Relaxed structures: CaCo4Sn6

The outermost plane of Sn on both faces of a (001) film of CaCo4Sn6 was replaced by Si, Ge or Pb. The film has 22 atoms in its cell. They relaxed, at the in-plane lattice that an earlier step gave it.

A (001) film of CaCo4Sn6, about 9 Å thick (on the ordered crystal's own axes), relaxed in PBEsol:
22
Lattice="6.6259 0 0 0 6.6259 0 0 0 21.4833" pbc="T T F"
Sn 5.554 1.072 6.327
Sn 1.072 5.554 6.327
Co 1.021 1.021 7.861
Co 5.605 5.605 7.861
Ca 3.313 3.313 8.051
Sn 3.313 0 8.199
Sn 0 3.313 8.199
Co 5.553 1.072 9.135
Co 1.072 5.553 9.135
Sn 1.201 1.201 10.391
Sn 5.425 5.425 10.391
Sn 4.513 2.112 11.093
Sn 2.112 4.513 11.093
Co 2.241 2.241 12.349
Co 4.385 4.385 12.349
Sn 3.313 0 13.284
Sn 0 3.313 13.284
Ca 0 0 13.432
Co 4.334 2.292 13.622
Co 2.292 4.334 13.622
Sn 2.241 2.241 15.157
Sn 4.385 4.385 15.157

A (001) film of CaCo4Sn6, about 9 Å thick (on the ordered crystal's own axes), relaxed in r2SCAN:
22
Lattice="6.6259 0 0 0 6.6259 0 0 0 21.4833" pbc="T T F"
Sn 5.559 1.067 6.293
Sn 1.067 5.559 6.293
Co 1.019 1.019 7.849
Co 5.607 5.607 7.849
Ca 3.313 3.313 7.952
Sn 3.313 0 8.177
Sn 0 3.313 8.177
Co 5.547 1.078 9.133
Co 1.078 5.547 9.133
Sn 1.193 1.193 10.389
Sn 5.433 5.433 10.389
Sn 4.506 2.12 11.095
Sn 2.12 4.506 11.095
Co 2.234 2.234 12.35
Co 4.391 4.391 12.35
Sn 3.313 0 13.306
Sn 0 3.313 13.306
Ca 0 0 13.531
Co 4.332 2.294 13.635
Co 2.294 4.332 13.635
Sn 2.246 2.246 15.191
Sn 4.38 4.38 15.191

A (001) film of CaCo4Sn6, about 9 Å thick (on the ordered crystal's own axes), with Si for the outermost Sn, relaxed in PBEsol:
22
Lattice="6.6259 0 0 0 6.6259 0 0 0 21.8342" pbc="T T F"
Si 5.693 0.933 6.912
Si 0.933 5.693 6.912
Co 1.005 1.005 8.054
Co 5.621 5.621 8.054
Ca 3.313 3.313 8.167
Sn 3.313 0 8.325
Sn 0 3.313 8.325
Co 5.509 1.117 9.295
Co 1.117 5.509 9.295
Sn 1.16 1.16 10.582
Sn 5.466 5.466 10.582
Sn 4.473 2.153 11.252
Sn 2.153 4.473 11.252
Co 2.196 2.196 12.539
Co 4.43 4.43 12.539
Sn 3.313 0 13.509
Sn 0 3.313 13.509
Ca 0 0 13.667
Co 4.318 2.308 13.78
Co 2.308 4.318 13.78
Si 2.38 2.38 14.922
Si 4.245 4.245 14.922

A (001) film of CaCo4Sn6, about 9 Å thick (on the ordered crystal's own axes), with Si for the outermost Sn, relaxed in r2SCAN:
22
Lattice="6.6259 0 0 0 6.6259 0 0 0 21.8342" pbc="T T F"
Si 5.696 0.93 6.898
Si 0.93 5.696 6.898
Co 1.004 1.004 8.041
Co 5.622 5.622 8.041
Ca 3.313 3.313 8.057
Sn 3.313 0 8.299
Sn 0 3.313 8.299
Co 5.507 1.119 9.29
Co 1.119 5.507 9.29
Sn 1.152 1.152 10.585
Sn 5.474 5.474 10.585
Sn 4.465 2.161 11.249
Sn 2.161 4.465 11.249
Co 2.194 2.194 12.544
Co 4.432 4.432 12.544
Sn 3.313 0 13.536
Sn 0 3.313 13.536
Ca 0 0 13.777
Co 4.317 2.309 13.793
Co 2.309 4.317 13.793
Si 2.383 2.383 14.936
Si 4.243 4.243 14.936

A (001) film of CaCo4Sn6, about 9 Å thick (on the ordered crystal's own axes), with Ge for the outermost Sn, relaxed in PBEsol:
22
Lattice="6.6259 0 0 0 6.6259 0 0 0 21.8342" pbc="T T F"
Ge 5.644 0.982 6.772
Ge 0.982 5.644 6.772
Co 1 1 8.047
Co 5.626 5.626 8.047
Ca 3.313 3.313 8.232
Sn 3.313 0 8.347
Sn 0 3.313 8.347
Co 5.512 1.114 9.299
Co 1.114 5.512 9.299
Sn 1.171 1.171 10.569
Sn 5.455 5.455 10.569
Sn 4.484 2.142 11.265
Sn 2.142 4.484 11.265
Co 2.199 2.199 12.536
Co 4.427 4.427 12.536
Sn 3.313 0 13.487
Sn 0 3.313 13.487
Ca 0 0 13.603
Co 4.313 2.313 13.787
Co 2.313 4.313 13.787
Ge 2.331 2.331 15.062
Ge 4.295 4.295 15.062

A (001) film of CaCo4Sn6, about 9 Å thick (on the ordered crystal's own axes), with Ge for the outermost Sn, relaxed in r2SCAN:
22
Lattice="6.6259 0 0 0 6.6259 0 0 0 21.8342" pbc="T T F"
Ge 5.647 0.979 6.755
Ge 0.979 5.647 6.755
Co 0.999 0.999 8.036
Co 5.627 5.627 8.036
Ca 3.313 3.313 8.135
Sn 3.313 0 8.327
Sn 0 3.313 8.327
Co 5.507 1.119 9.295
Co 1.119 5.507 9.295
Sn 1.161 1.161 10.57
Sn 5.465 5.465 10.57
Sn 4.474 2.152 11.264
Sn 2.152 4.474 11.264
Co 2.194 2.194 12.539
Co 4.432 4.432 12.539
Sn 3.313 0 13.507
Sn 0 3.313 13.507
Ca 0 0 13.699
Co 4.312 2.314 13.798
Co 2.314 4.312 13.798
Ge 2.334 2.334 15.079
Ge 4.292 4.292 15.079

A (001) film of CaCo4Sn6, about 9 Å thick (on the ordered crystal's own axes), with Pb for the outermost Sn, relaxed in PBEsol:
22
Lattice="6.6259 0 0 0 6.6259 0 0 0 21.8342" pbc="T T F"
Pb 5.509 1.117 6.356
Pb 1.117 5.509 6.356
Co 1.01 1.01 8.034
Co 5.616 5.616 8.034
Ca 3.313 3.313 8.33
Sn 3.313 0 8.374
Sn 0 3.313 8.374
Co 5.541 1.085 9.298
Co 1.085 5.541 9.298
Sn 1.205 1.205 10.552
Sn 5.421 5.421 10.552
Sn 4.518 2.108 11.283
Sn 2.108 4.518 11.283
Co 2.228 2.228 12.536
Co 4.398 4.398 12.536
Ca 0 0 13.505
Sn 3.313 0 13.46
Sn 0 3.313 13.46
Co 4.323 2.303 13.8
Co 2.303 4.323 13.8
Pb 2.196 2.196 15.478
Pb 4.43 4.43 15.478

A (001) film of CaCo4Sn6, about 9 Å thick (on the ordered crystal's own axes), with Pb for the outermost Sn, relaxed in r2SCAN:
22
Lattice="6.6259 0 0 0 6.6259 0 0 0 21.8342" pbc="T T F"
Pb 5.512 1.114 6.313
Pb 1.114 5.512 6.313
Co 1.007 1.007 8.018
Co 5.619 5.619 8.018
Sn 3.313 0 8.348
Sn 0 3.313 8.348
Ca 3.313 3.313 8.288
Co 5.536 1.09 9.297
Co 1.09 5.536 9.297
Sn 1.202 1.202 10.544
Sn 5.424 5.424 10.544
Sn 4.515 2.111 11.29
Sn 2.111 4.515 11.29
Co 2.223 2.223 12.537
Co 4.403 4.403 12.537
Ca 0 0 13.546
Sn 3.313 0 13.486
Sn 0 3.313 13.486
Co 4.32 2.306 13.816
Co 2.306 4.32 13.816
Pb 2.199 2.199 15.522
Pb 4.427 4.427 15.522
